Trigonal Ge3Si3C8 from first principles

The starting structure is that of C (Fd-3m), with 3/14 of the C replaced by Ge and 3/14 of the C replaced by Si in one ordered arrangement.

The geometry is from r2SCAN (our DFT code, 500 eV cutoff) under symmetry constraints. Values from PBEsol (our DFT code) follow a separate relaxation.

Computing times, on virtual CPUs of a shared AMD EPYC server
Method | k-points | One run
r2SCAN (our DFT code) | 9×9×9 | 2.4 min on 1 CPU
r2SCAN (VASP) | 9×9×9 | not given
PBEsol (our DFT code) | 9×9×9 | 1.8 min on 1 CPU
HSE06 (our DFT code) | 4×4×4 | 1.7 min on 1 CPU
One run is the wall time to compute the 14-atom cell from scratch, at fixed geometry with those k-points, plus any analysis of its bands, orbitals and charges, which differs between methods. Semilocal runs correct the energies, forces and stresses of HSE06 (our DFT code) for a coarse k-mesh, and a single run's time leaves them out.

The formation energy's elemental references include diamond-cubic C. The hardness isn't simulated, but is estimated as 0.151 times the shear modulus, by Teter's empirical rule. In tests on known covalent crystals, that was typically within 20% of the measured hardness, and at times 50% off. It leaves out the hardening of real samples by alloying, dopants and other defects.

Property | Method and value
Formation energy (eV/atom) | r2SCAN gives 0.282, PBEsol gives 0.335
Bulk modulus (GPa) | PBEsol gives 212
Vickers hardness estimate (GPa) | PBEsol gives 24.9
Shear modulus (GPa) | PBEsol gives 165

The tight-binding model GFN1-xTB disagrees on the Vickers hardness estimate, giving 15.8 GPa. mBJ in the program VASP has no result, as it failed a test of convergence.

At 0 K, PBEsol finds no imaginary vibration at the zone centre. In r2SCAN it is unstable against its elements.

data_Ge3Si3C8
_symmetry_space_group_name_H-M 'R3m'
_symmetry_Int_Tables_number 160
_cell_length_a 3.094
_cell_length_b 3.094
_cell_length_c 52.946
_cell_angle_alpha 90
_cell_angle_beta 90
_cell_angle_gamma 120
loop_
_atom_site_label
_atom_site_fract_x
_atom_site_fract_y
_atom_site_fract_z
C1 0 0 0.6747
C2 0 0 0.3922
C3 0 0 0.1093
C4 0 0 0.8229
C5 0 0 0.5407
C6 0 0 0.571
C7 0 0 0.285
C8 0 0 0.9613
Si1 0 0 0.9967
Si2 0 0 0.1447
Si3 0 0 0.2496
Ge1 0 0 0.7123
Ge2 0 0 0.4293
Ge3 0 0 0.8603